Relaxed structures: Al4GaP3As2

One point defect at a time was put into Al4GaP3As2: As-on-P antisite (site 1 of 3); Ga-on-P antisite (site 3 of 3); As vacancy (next to 3 Al and 1 Ga). The perfect cell has 30 atoms. Its lattice was held, and the atoms relaxed.

Al4GaP3As2 (Cm), relaxed in r2SCAN:
{"group": "Cm", "cell": {"a": 20.403, "b": 3.93, "c": 5.549, "beta": 105.76}, "sites": [["Al", "2a", 0.1031, 0.5, 0.5939], ["Al", "2a", 0.2029, 0, 0.2092], ["Al", "2a", 0.3002, 0.5, 0.806], ["Al", "2a", 0.397, 0, 0.4033], ["As", "2a", 0.1013, 0, 0.8509], ["As", "2a", 0.4986, 0, 0.2487], ["Ga", "2a", 0.4968, 0.5, 0.9876], ["P", "2a", 0.2029, 0.5, 0.4529], ["P", "2a", 0.2999, 0, 0.0506], ["P", "2a", 0.3973, 0.5, 0.6469]]}

A neutral As-on-P antisite (site 1 of 3) in Al4GaP3As2 (Cm), 30-atom cell, relaxed in r2SCAN:
30
Lattice="1.5093 -3.9303 -5.3402 -1.5093 -7.8606 5.3402 -10.2013 1.9651 -0.0038" pbc="T T T"
Al -4.86 -2.013 -4.257
Al -1.198 -5.9 -3.179
Al -1.206 -1.961 -3.182
P -5.236 -3.941 -2.922
Al -7.49 -3.926 -2.182
P -1.56 -7.862 -1.881
P -1.557 -3.929 -1.888
Al -3.782 -7.86 -1.039
Al -3.774 -3.926 -1.042
Al -3.744 -0.005 -0.997
As -7.914 -5.888 -0.813
As -7.919 -1.975 -0.791
Ga -0.046 -7.859 -0.063
Ga -0.052 -3.936 -0.059
P -4.147 -9.825 0.271
P -4.146 -5.887 0.26
P -4.153 -1.974 0.281
Al -6.368 -5.85 1.081
Al -6.377 -1.964 1.116
As -0.422 -9.825 1.322
As -0.408 -5.898 1.333
As -0.407 -1.963 1.324
Al -2.713 -5.895 2.156
As -6.746 -7.862 2.414
P -6.745 -3.92 2.417
Al -9.054 -7.866 3.18
Al -8.995 -3.93 3.166
P -3.057 -7.859 3.459
As -9.428 -5.894 4.536
Ga -1.553 -7.856 5.279

A neutral As-on-P antisite (site 1 of 3) in Al4GaP3As2 (Cm), 30-atom cell, relaxed in PBEsol (doubtful: it relaxed to a cell whose proportions differ from the given one's by over 8%):
30
Lattice="1.5066 -3.9255 -5.3294 -1.5064 -7.8505 5.3291 -10.1917 1.9628 -0.0064" pbc="T T T"
Al -4.854 -2.013 -4.25
Al -1.201 -5.893 -3.172
Al -1.21 -1.958 -3.175
P -5.227 -3.937 -2.916
Al -7.48 -3.92 -2.183
P -1.56 -7.852 -1.877
P -1.556 -3.924 -1.884
Al -3.778 -7.85 -1.036
Al -3.769 -3.921 -1.039
Al -3.738 -0.006 -0.991
As -7.91 -5.88 -0.814
As -7.915 -1.973 -0.789
Ga -0.048 -7.849 -0.065
Ga -0.055 -3.931 -0.061
P -4.142 -9.812 0.268
P -4.141 -5.88 0.257
P -4.149 -1.973 0.28
Al -6.36 -5.84 1.076
Al -6.369 -1.962 1.113
As -0.424 -9.812 1.316
As -0.409 -5.891 1.329
As -0.407 -1.96 1.318
Al -2.714 -5.887 2.152
As -6.734 -7.852 2.408
P -6.733 -3.914 2.411
Al -9.043 -7.857 3.169
Al -8.981 -3.924 3.155
P -3.053 -7.849 3.451
As -9.421 -5.885 4.526
Ga -1.553 -7.846 5.265

A neutral Ga-on-P antisite (site 3 of 3) in Al4GaP3As2 (Cm), 30-atom cell, relaxed in r2SCAN:
30
Lattice="1.5093 -3.9303 -5.3402 -1.5093 -7.8606 5.3402 -10.2013 1.9651 -0.0038" pbc="T T T"
Al -4.828 -1.976 -4.214
Al -1.185 -5.883 -3.21
Al -1.194 -2.086 -3.192
P -5.236 -3.934 -2.931
Al -7.482 -3.939 -2.165
P -1.573 -7.791 -1.862
P -1.562 -3.991 -1.854
Al -3.791 -7.842 -1.016
Al -3.794 -3.926 -1.045
As -7.929 -5.888 -0.781
As -7.903 -1.974 -0.797
Ga -0.033 -3.934 -0.055
Ga -0.064 -7.852 -0.041
P -4.134 -9.835 0.259
P -4.187 -5.871 0.272
P -4.156 -1.963 0.256
Al -6.396 -5.877 1.125
Al -6.371 -1.971 1.119
As -0.409 -9.851 1.314
As -0.383 -1.971 1.327
As -0.431 -5.892 1.364
Al -2.753 -5.77 2.156
P -6.799 -7.868 2.368
P -6.753 -3.92 2.435
Al -9.019 -7.871 3.161
Al -9.002 -3.917 3.187
Ga -3.031 -7.874 3.44
Al -5.385 -7.856 4.247
As -9.331 -5.904 4.544
Ga -11.653 -5.913 5.226

A neutral Ga-on-P antisite (site 3 of 3) in Al4GaP3As2 (Cm), 30-atom cell, relaxed in PBEsol (doubtful: it relaxed to a cell whose proportions differ from the given one's by over 8%):
30
Lattice="1.5066 -3.9255 -5.3294 -1.5064 -7.8505 5.3291 -10.1917 1.9628 -0.0064" pbc="T T T"
Al -4.814 -1.973 -4.204
Al -1.186 -5.875 -3.207
Al -1.197 -2.085 -3.181
P -5.227 -3.93 -2.929
Al -7.471 -3.934 -2.167
P -1.573 -7.777 -1.856
P -1.563 -3.99 -1.846
Al -3.87 0.002 -1.093
Al -3.787 -7.831 -1.01
Al -3.792 -3.92 -1.043
As -7.927 -5.878 -0.777
As -7.897 -1.972 -0.796
Ga -0.034 -3.932 -0.056
Ga -0.07 -7.839 -0.041
P -4.123 -9.825 0.255
P -4.184 -5.862 0.271
P -4.152 -1.96 0.252
Al -6.389 -5.868 1.126
Al -6.362 -1.971 1.116
As -0.412 -9.843 1.304
As -0.382 -1.965 1.318
As -0.438 -5.884 1.363
Al -2.759 -5.764 2.157
P -6.79 -7.859 2.36
P -6.742 -3.914 2.432
Al -9.009 -7.861 3.146
Al -8.99 -3.909 3.176
Ga -3.032 -7.865 3.43
As -9.316 -5.897 4.534
Ga -11.638 -5.905 5.204

A neutral As vacancy (next to 3 Al and 1 Ga) in Al4GaP3As2 (Cm), 30-atom cell, spin-polarized, relaxed in r2SCAN:
29
Lattice="1.5093 -3.9303 -5.3402 -1.5093 -7.8606 5.3402 -10.2013 1.9651 -0.0038" pbc="T T T"
Al -4.812 -1.944 -4.082
As 1.103 -5.87 -4.006
Al -1.209 -5.882 -3.19
Al -1.208 -1.952 -3.167
P -5.284 -3.935 -2.925
Al -7.537 -3.931 -2.139
P -1.558 -7.881 -1.928
P -1.555 -3.927 -1.862
Al -3.783 -7.864 -1.099
Al -3.78 -3.918 -1.038
Al -3.783 -0.013 -1.046
As -7.902 -6.063 -0.86
As -7.91 -1.805 -0.848
Ga -0.045 -7.895 -0.103
Ga -0.013 -3.923 -0.02
P -4.196 -9.817 0.249
P -4.149 -5.911 0.225
P -4.186 -1.962 0.275
Al -6.371 -5.91 1.058
Al -6.429 -1.972 1.093
As -10.574 -3.987 1.325
As -0.396 -9.798 1.362
Al -2.701 -5.925 2.12
P -6.807 -7.818 2.423
P -6.773 -3.968 2.38
Al -8.999 -4.324 3.21
Al -9.054 -7.429 3.257
P -3.055 -7.847 3.486
Ga -11.562 -5.878 5.257

A neutral As vacancy (next to 3 Al and 1 Ga) in Al4GaP3As2 (Cm), 30-atom cell, spin-polarized, relaxed in PBEsol (doubtful):
29
Lattice="1.5066 -3.9255 -5.3294 -1.5064 -7.8505 5.3291 -10.1917 1.9628 -0.0064" pbc="T T T"
Al -1.19 -5.872 -3.194
Al -1.216 -1.965 -3.173
P -5.269 -3.906 -2.953
Al -7.514 -3.928 -2.163
P -1.546 -7.861 -1.915
P -1.549 -3.932 -1.852
Al -3.773 -7.85 -1.083
Al -3.784 -3.906 -1.055
Al -3.781 -0.029 -1.051
As -7.903 -6.023 -0.836
As -7.906 -1.837 -0.836
Ga -0.05 -7.876 -0.078
Ga -0.019 -3.926 -0.005
P -4.186 -9.813 0.234
P -4.157 -5.89 0.224
P -4.188 -1.969 0.28
Al -6.386 -9.782 1.113
Al -6.371 -5.893 1.083
Al -6.428 -1.977 1.111
As -0.38 -1.906 1.291
As -10.561 -7.837 1.361
As -10.562 -3.985 1.363
Al -2.713 -5.914 2.12
P -6.799 -7.821 2.415
P -6.794 -3.966 2.415
Al -9.037 -7.477 3.288
Al -9.014 -4.289 3.29
P -3.052 -7.851 3.465
Ga -11.477 -5.841 5.164
